Relaxed structures: Ba6PtAs2

Films of Ba6PtAs2 with (010) faces were cut to different thicknesses. Each has the bulk's composition, and bare surfaces. Indices refer to the conventional cell of the ordered crystal (C2/m). The in-plane lattice was held at the bulk's, and all atoms relaxed.

The (010) surface of Ba6PtAs2 (C2/m), 4.6 Å film, relaxed in PBEsol:
18
Lattice="20.2864 0.0043 0 -2.0868 9.1976 0 0 0 15.316" pbc="T T F"
Ba 19.164 2.254 5.598
Ba -0.964 6.941 5.597
As 16.312 1.559 6.404
As 1.889 7.637 6.401
Ba 13.427 0.717 7.015
Ba 4.771 8.487 7.013
Pt -2.087 9.194 7.047
Ba 6.402 3.928 7.345
Ba 11.797 5.281 7.342
Ba 2.697 0.673 7.971
Ba 15.503 8.523 7.974
Ba 15.959 3.889 8.301
Pt 9.099 4.605 8.269
Ba 2.242 5.312 8.303
As 13.075 3.047 8.912
As 5.124 6.163 8.915
Ba 10.222 2.352 9.718
Ba 7.976 6.858 9.719

The (010) surface of Ba6PtAs2 (C2/m), 6.9 Å film, relaxed in PBEsol:
27
Lattice="20.2864 0.0043 0 -2.0868 9.1976 0 0 0 17.6281" pbc="T T F"
Ba 13.719 0.752 6.629
As 16.606 1.521 6.582
Ba 19.582 2.108 6.6
Ba -1.382 7.096 6.599
As 1.594 7.685 6.58
Ba 4.48 8.456 6.631
Ba 6.38 4.164 6.742
Ba 11.813 5.039 6.75
Pt 9.096 4.598 7.443
Pt 0 0.001 8.814
Ba 3.002 0.587 8.814
Ba 9.772 2.037 8.818
As 12.879 2.896 8.816
Ba 16.096 3.657 8.816
Ba 2.104 5.546 8.812
As 5.32 6.307 8.812
Ba 8.428 7.166 8.81
Ba 15.197 8.616 8.814
Pt 9.104 4.605 10.185
Ba 6.386 4.163 10.878
Ba 11.82 5.039 10.886
Ba 13.72 0.747 10.997
As 16.606 1.518 11.048
Ba 19.582 2.107 11.029
Ba -1.382 7.095 11.028
As 1.594 7.682 11.046
Ba 4.48 8.451 10.999

The (010) surface of Ba6PtAs2 (C2/m), 9.2 Å film, relaxed in PBEsol:
36
Lattice="20.2864 0.0043 0 -2.0868 9.1976 0 0 0 19.9403" pbc="T T F"
Ba 13.712 0.899 6.555
Ba 19.605 2.128 6.595
Ba 6.255 4.011 6.628
Ba 11.946 5.199 6.63
Ba -1.403 7.061 6.597
Ba 4.486 8.312 6.558
As 16.63 1.637 6.715
As 1.569 7.568 6.714
Pt 9.1 4.605 6.86
As 12.878 3.059 8.647
As 5.323 6.149 8.647
Pt 18.198 9.197 8.723
Ba 15.168 8.672 8.849
Ba 3.028 0.529 8.852
Ba 9.708 2.515 8.899
Ba 16.017 3.733 8.916
Ba 2.185 5.47 8.912
Ba 8.492 6.695 8.897
Ba 13.369 0.874 11.024
Ba 19.678 2.091 11.042
Ba -1.48 7.105 11.043
Ba 4.828 8.33 11.028
Ba 6.071 4.074 11.089
Ba 12.131 5.133 11.091
Pt 9.101 4.607 11.217
As 16.508 1.547 11.294
As 1.69 7.651 11.294
Pt -2.088 9.195 13.08
As 12.756 2.969 13.225
As 5.443 6.232 13.226
Ba 2.845 0.591 13.312
Ba 9.781 2.478 13.345
Ba 8.416 6.738 13.344
Ba 15.353 8.605 13.311
Ba 15.674 3.708 13.385
Ba 2.527 5.488 13.383
